Relaxed structures: Ni3GaTe2

Sheets with different numbers of (0001) layers were taken from layered Ni3GaTe2, stacked as in the bulk. Indices refer to the conventional cell of the ordered crystal (P63/mmc). Each sheet stands free in vacuum, and its atoms and in-plane lattice relaxed.

Ni3GaTe2 (P63/mmc), relaxed in rVV10:
{"group": "P6_3/mmc", "cell": {"a": 4.015, "c": 16.321}, "sites": [["Ga", "2d", "1/3", "2/3", 0.75], ["Ni", "2c", "1/3", "2/3", 0.25], ["Ni", "4e", 0, 0, 0.1683], ["Te", "4f", "1/3", "2/3", 0.0928]]}

Ni3GaTe2 (P63/mmc), relaxed in r2SCAN+rVV10:
{"group": "P6_3/mmc", "cell": {"a": 3.934, "c": 16.203}, "sites": [["Ga", "2d", "1/3", "2/3", 0.75], ["Ni", "2c", "1/3", "2/3", 0.25], ["Ni", "4e", 0, 0, 0.1695], ["Te", "4f", "1/3", "2/3", 0.0956]]}

A sheet of Ni3GaTe2 (P63/mmc), 1 layer, relaxed in r2SCAN+D3(BJ):
6
Lattice="3.9387 0 0 -1.9693 3.411 0 0 0 18.13" pbc="T T F"
Te 0 2.274 6.573
Ni 0 0 7.758
Ga 1.969 1.137 9.065
Ni 0 2.274 9.065
Ni 0 0 10.372
Te 0 2.274 11.557

A sheet of Ni3GaTe2 (P63/mmc), 1 layer, relaxed in rVV10:
6
Lattice="4.0184 0 0 -2.0092 3.4801 0 0 0 18.13" pbc="T T F"
Te 0 2.32 6.517
Ni 0 0 7.729
Ga 2.009 1.16 9.065
Ni 0 2.32 9.065
Ni 0 0 10.401
Te 0 2.32 11.613

A sheet of Ni3GaTe2 (P63/mmc), 1 layer, relaxed in r2SCAN+rVV10:
6
Lattice="3.9386 0 0 -1.9693 3.4109 0 0 0 18.13" pbc="T T F"
Te 0 2.274 6.576
Ni 0 0 7.763
Ga 1.969 1.137 9.065
Ni 0 2.274 9.065
Ni 0 0 10.367
Te 0 2.274 11.554

A sheet of Ni3GaTe2 (P63/mmc), 2 layers, relaxed in r2SCAN+D3(BJ):
12
Lattice="3.9342 0 0 -1.9671 3.4071 0 0 0 26.2912" pbc="T T F"
Te 0 2.271 6.621
Ni 0 0 7.818
Ga 1.967 1.136 9.124
Ni 0 2.271 9.115
Ni 0 0 10.435
Te 0 2.271 11.614
Te 1.967 1.136 14.677
Ni 0 0 15.857
Ni 1.967 1.136 17.176
Ga 0 2.271 17.167
Ni 0 0 18.473
Te 1.967 1.136 19.67

A sheet of Ni3GaTe2 (P63/mmc), 2 layers, relaxed in rVV10:
12
Lattice="4.0159 0 0 -2.0079 3.4779 0 0 0 26.2912" pbc="T T F"
Te 0 2.319 6.507
Ni 0 0 7.733
Ga 2.008 1.159 9.072
Ni 0 2.319 9.057
Ni 0 0 10.403
Te 0 2.319 11.621
Te 2.008 1.159 14.67
Ni 0 0 15.888
Ni 2.008 1.159 17.234
Ga 0 2.319 17.219
Ni 0 0 18.559
Te 2.008 1.159 19.784

A sheet of Ni3GaTe2 (P63/mmc), 2 layers, relaxed in r2SCAN+rVV10:
12
Lattice="3.9359 0 0 -1.968 3.4086 0 0 0 26.2912" pbc="T T F"
Te 0 2.272 6.597
Ni 0 0 7.796
Ga 1.968 1.136 9.094
Ni 0 2.272 9.089
Ni 0 0 10.401
Te 0 2.272 11.588
Te 1.968 1.136 14.703
Ni 0 0 15.89
Ni 1.968 1.136 17.202
Ga 0 2.272 17.197
Ni 0 0 18.495
Te 1.968 1.136 19.694

A sheet of Ni3GaTe2 (P63/mmc), 4 layers, relaxed in r2SCAN+D3(BJ):
24
Lattice="3.9315 0 0 -1.9658 3.4048 0 0 0 42.6137" pbc="T T F"
Te 0 2.27 6.74
Ni 0 0 7.939
Ga 1.966 1.135 9.244
Ni 0 2.27 9.236
Ni 0 0 10.557
Te 0 2.27 11.737
Te 1.966 1.135 14.789
Ni 0 0 15.981
Ni 1.966 1.135 17.289
Ga 0 2.27 17.288
Ni 0 0 18.599
Te 1.966 1.135 19.789
Te 0 2.27 22.824
Ni 0 0 24.015
Ga 1.966 1.135 25.325
Ni 0 2.27 25.325
Ni 0 0 26.633
Te 0 2.27 27.825
Te 1.966 1.135 30.876
Ni 0 0 32.057
Ni 1.966 1.135 33.378
Ga 0 2.27 33.37
Ni 0 0 34.675
Te 1.966 1.135 35.874

A sheet of Ni3GaTe2 (P63/mmc), 4 layers, relaxed in rVV10:
24
Lattice="4.0144 0 0 -2.0072 3.4766 0 0 0 42.6137" pbc="T T F"
Te 0 2.318 6.501
Ni 0 0 7.729
Ga 2.007 1.159 9.068
Ni 0 2.318 9.053
Ni 0 0 10.402
Te 0 2.318 11.62
Te 2.007 1.159 14.663
Ni 0 0 15.894
Ni 2.007 1.159 17.227
Ga 0 2.318 17.227
Ni 0 0 18.562
Te 2.007 1.159 19.792
Te 0 2.318 22.821
Ni 0 0 24.051
Ga 2.007 1.159 25.387
Ni 0 2.318 25.387
Ni 0 0 26.719
Te 0 2.318 27.951
Te 2.007 1.159 30.994
Ni 0 0 32.212
Ga 0 2.318 33.546
Ni 2.007 1.159 33.561
Ni 0 0 34.884
Te 2.007 1.159 36.112

A sheet of Ni3GaTe2 (P63/mmc), 4 layers, relaxed in r2SCAN+rVV10:
24
Lattice="3.9358 0 0 -1.9679 3.4085 0 0 0 42.6137" pbc="T T F"
Te 0 2.272 6.708
Ni 0 0 7.91
Ga 1.968 1.136 9.207
Ni 0 2.272 9.2
Ni 0 0 10.513
Te 0 2.272 11.7
Te 1.968 1.136 14.779
Ni 0 0 15.977
Ni 1.968 1.136 17.277
Ga 0 2.272 17.278
Ni 0 0 18.58
Te 1.968 1.136 19.776
Te 0 2.272 22.838
Ni 0 0 24.034
Ga 1.968 1.136 25.336
Ni 0 2.272 25.336
Ni 0 0 26.637
Te 0 2.272 27.835
Te 1.968 1.136 30.914
Ni 0 0 32.1
Ni 1.968 1.136 33.413
Ga 0 2.272 33.407
Ni 0 0 34.704
Te 1.968 1.136 35.906
